Crystal record: In6GaAs7 (R3)

This crystal was built from In6GaP7 (R3; itself made from InP by substitution) by replacing P by As.

How was it computed?
Structure relaxed by r2SCAN in our DFT code. Also run on that structure: G0W0@r2SCAN (VASP).

Computing times, on virtual CPUs of a shared Intel Xeon server
Method | k-points | One run
r2SCAN (our DFT code) | 4×4×4 | 2.3 min on 6 CPUs
r2SCAN+rVV10 (our DFT code) | 4×4×4 | 1.9 min on 2 CPUs
HSE06 (VASP) | 2×2×2 | not given
HISS (our DFT code) | 2×2×2 | 3.2 min on 8 CPUs
G0W0@r2SCAN (VASP) | 2×2×2 | not given
evGW0@r2SCAN (VASP) | 2×2×2 | not given
One run is the wall time to compute the 14-atom cell from scratch, at fixed geometry with those k-points, plus any analysis of its bands, orbitals and charges, which differs between methods. Semilocal runs correct the energies, forces and stresses of HSE06 (VASP) and HISS (our DFT code) for a coarse k-mesh, and a single run's time leaves them out.

The G0W0@r2SCAN gap is rough, as its basis and k-mesh aren't fully converged.

What does the calculation predict?
Method | Band gap (eV) | Formation energy (eV/atom) | Volume per atom (Å³) | Bulk modulus (GPa)
r2SCAN | 0.17 | −0.396 | 27.59 | 59
G0W0@r2SCAN | 0.38 | n/a | n/a | n/a

The r2SCAN gap is so narrow that the bands may be crossed or inverted. The self-consistent evGW0@r2SCAN in the program VASP gives a band gap of 0.40 eV. The hybrid HISS in our DFT code disagrees on the band gap, giving 0.92 eV. GAM in the program VASP disagrees on the formation energy, giving −0.141 eV/atom. The tight-binding model GFN1-xTB has no result, as it failed a test of convergence.

What is known of its stability?
At 0 K, PBEsol in our DFT code finds no imaginary vibration at the zone centre.

Where are the atoms?
The crystal is trigonal (R3). Its primitive cell in POSCAR format:
In6GaAs7
1.0
5.6522 3.2633 3.4898
-5.6522 3.2633 3.4898
0 -6.5266 3.4898
As Ga In
7 1 6
Direct
0.4124 0.8197 0.6803
0.1072 0.2456 0.5334
0.8197 0.6803 0.4124
0.5334 0.1072 0.2456
0.2456 0.5334 0.1072
0.9514 0.9514 0.9514
0.6803 0.4124 0.8197
0.7152 0.7152 0.7152
0.2827 0.8539 0.9937
0.9937 0.2827 0.8539
0.4348 0.1462 0.5737
0.1462 0.5737 0.4348
0.8539 0.9937 0.2827
0.5737 0.4348 0.1462